Bi8S9O3 (P1)

Bi8S9O3 was derived from Bi2O3 (P31c) by replacing 75% of the O by S in an ordered pattern.

Structure relaxed by PBEsol in the program VASP. Also run on that structure: the hybrid HSE06 (VASP). Relaxed separately: the machine-learned potential MACE-MPA-0.

Computing times, on virtual CPUs of a shared Intel Xeon server
Method | k-points | One run
PBEsol (VASP) | 4×4×4 | 4.4 min on 12 CPUs
r2SCAN (VASP) | 4×4×4 | 6.7 min on 12 CPUs
DD-RSH-CAM (VASP) | 2×2×2 | 12 min on 16 CPUs
HSE06 (VASP) | 2×2×2 | 10 min on 16 CPUs
MACE-MPA-0 | n/a | under 1 s on 1 CPU
One run is the wall time to compute the 20-atom cell from scratch, at fixed geometry with those k-points, plus any analysis of its bands, orbitals and charges, which differs between methods. One run of DD-RSH-CAM (VASP) leaves out the run for its permittivity.

An atom moved by 1.0 Å as the cell relaxed, so its bonds may not be those that it was built with. Spin-orbit coupling is left out of the properties listed below, though the crystal holds Bi. The formation energy's elemental references include the S8 molecule.

Property | PBEsol | HSE06 | MACE-MPA-0
Band gap (eV) | 1.29 | 1.99 | n/a
Formation energy (eV/atom) | −0.523 | n/a | −0.537
Volume per atom (Å³) | 23.69 | n/a | 25.64
Bulk modulus (GPa) | n/a | n/a | 18

In PBEsol the gap is indirect; the valence edge is mainly S p.

At 0 K, MACE-MPA-0 finds no imaginary vibration in a supercell of 80 atoms.

The crystal is triclinic (P1). Its primitive cell in extended XYZ format, in Å:
20
Lattice="9.4162 0.2405 -0.507 -4.4964 7.0957 0.5908 -0.3949 0.3041 7.0138" pbc="T T T"
S 0.232 7.038 1.892
S 1.537 3.818 1.977
S 6.265 3.575 5.1
S 2.656 3.587 5.215
S 0.176 7.405 5.336
S -3.017 6.88 6.088
S -0.48 2.421 6.51
S 7.438 1.659 2.431
S 4.679 5.407 2.554
O -2.13 4.723 1.471
O 3.148 6.721 5.988
O 1.667 0.589 2.349
Bi -0.296 4.959 0.348
Bi 4.439 2.785 3.488
Bi 2.192 6.375 3.923
Bi 0.505 1.841 3.864
Bi -2.19 5.695 3.449
Bi 4.799 5.354 6.726
Bi 2.272 1.638 0.459
Bi 6.629 1.208 6.51